Relaxed structures: HoCuPb

Films of HoCuPb with (11-20) faces were cut to different thicknesses. Each has the bulk's composition, and bare surfaces. The in-plane lattice was held at the bulk's, and all atoms relaxed.

HoCuPb (P63mc), spin-polarized, relaxed in PBEsol (VASP):
{"group": "P6_3mc", "cell": {"a": 4.55, "c": 7.368}, "sites": [["Cu", "2b", "1/3", "2/3", 0.1775], ["Ho", "2a", 0, 0, 0.4947], ["Pb", "2b", "1/3", "2/3", 0.7654]]}

HoCuPb (P63mc), spin-polarized, relaxed in r2SCAN (our DFT code):
{"group": "P6_3mc", "cell": {"a": 4.566, "c": 7.443}, "sites": [["Cu", "2b", "1/3", "2/3", 0.1716], ["Ho", "2a", 0, 0, 0.4977], ["Pb", "2b", "1/3", "2/3", 0.7683]]}

The (11-20) surface of HoCuPb (P63mc), 4.6 Å film, spin-polarized, relaxed in PBEsol (VASP):
12
Lattice="7.3684 0 0 0 7.8812 0 0 0 15.2758" pbc="T T F"
Pb 1.902 1.305 6.186
Pb 5.587 6.576 6.186
Cu 5.784 1.333 6.7
Cu 2.1 6.548 6.7
Ho 0.142 3.938 6.792
Ho 3.826 3.943 6.792
Ho 3.826 0.002 8.484
Ho 0.142 7.879 8.484
Cu 2.1 2.607 8.576
Cu 5.784 5.274 8.576
Pb 5.587 2.635 9.09
Pb 1.902 5.246 9.09
